Relaxed structures: ZrTeSe4

Sheets with different numbers of (100) layers were taken from layered ZrTeSe4, stacked as in the bulk. Indices refer to the conventional cell of the ordered crystal (C2/m). Each sheet stands free in vacuum, and its atoms and in-plane lattice relaxed.

ZrTeSe4 (C2/m), relaxed in rVV10 (our DFT code):
{"group": "C2/m", "cell": {"a": 13.939, "b": 3.917, "c": 6.94, "beta": 119.48}, "sites": [["Se", "4i", 0.1294, 0.5, 0.2876], ["Se", "4i", 0.1356, 0, 0.8158], ["Te", "2d", 0, 0.5, 0.5], ["Zr", "2a", 0, 0, 0]]}

A sheet of ZrTeSe4 (C2/m), 1 layer, relaxed in HSE06+D3 (VASP):
6
Lattice="6.7823 0 0 0 3.8428 0 0 0 16.2904" pbc="T T F"
Se 2.184 0 6.563
Se 5.677 1.921 6.602
Zr 0 0 8.145
Te 3.391 1.921 8.145
Se 4.598 0 9.728
Se 1.106 1.921 9.688

A sheet of ZrTeSe4 (C2/m), 1 layer, relaxed in rVV10 (our DFT code):
6
Lattice="6.9125 0 0 0 3.914 0 0 0 16.2904" pbc="T T F"
Se 2.203 0 6.514
Se 5.809 1.957 6.569
Zr 0 0 8.145
Te 3.456 1.957 8.145
Se 1.103 1.957 9.721
Se 4.709 0 9.777

A sheet of ZrTeSe4 (C2/m), 1 layer, relaxed in r2SCAN+D3(BJ) (our DFT code):
6
Lattice="6.8145 0 0 0 3.8605 0 0 0 16.2904" pbc="T T F"
Se 2.189 0 6.55
Se 5.709 1.93 6.598
Zr 0 0 8.145
Te 3.407 1.93 8.145
Se 4.626 0 9.741
Se 1.105 1.93 9.693

A sheet of ZrTeSe4 (C2/m), 2 layers, relaxed in HSE06+D3 (VASP):
12
Lattice="6.7811 0 0 0 3.8401 0 0 0 22.3561" pbc="T T F"
Se 2.185 0 6.45
Se 5.679 1.92 6.492
Zr 0.002 0 8.043
Te 3.393 1.92 8.027
Se 4.598 0 9.619
Se 1.11 1.92 9.574
Se 5.616 1.92 12.737
Se 2.322 0 12.782
Te 0.039 0 14.329
Zr 3.43 1.92 14.313
Se 4.534 0 15.864
Se 1.247 1.92 15.906

A sheet of ZrTeSe4 (C2/m), 2 layers, relaxed in rVV10 (our DFT code):
12
Lattice="6.9246 0 0 0 3.9148 0 0 0 22.3561" pbc="T T F"
Se 2.204 0 6.501
Se 5.815 1.957 6.557
Zr 0 0 8.127
Te 3.455 1.957 8.136
Se 1.101 1.957 9.705
Se 4.718 0 9.778
Se 5.712 1.957 12.578
Se 2.404 0 12.651
Te 0.05 0 14.22
Zr 3.505 1.957 14.229
Se 4.615 0 15.799
Se 1.301 1.957 15.855

A sheet of ZrTeSe4 (C2/m), 2 layers, relaxed in r2SCAN+D3(BJ) (our DFT code):
12
Lattice="6.814 0 0 0 3.857 0 0 0 22.3561" pbc="T T F"
Se 2.181 0 6.508
Se 5.708 1.928 6.561
Zr 6.81 0 8.12
Te 3.404 1.928 8.095
Se 4.618 0 9.707
Se 1.106 1.928 9.652
Se 5.644 1.928 12.649
Se 2.343 0 12.704
Zr 3.453 1.928 14.236
Te 0.045 0 14.261
Se 4.555 0 15.795
Se 1.268 1.928 15.848
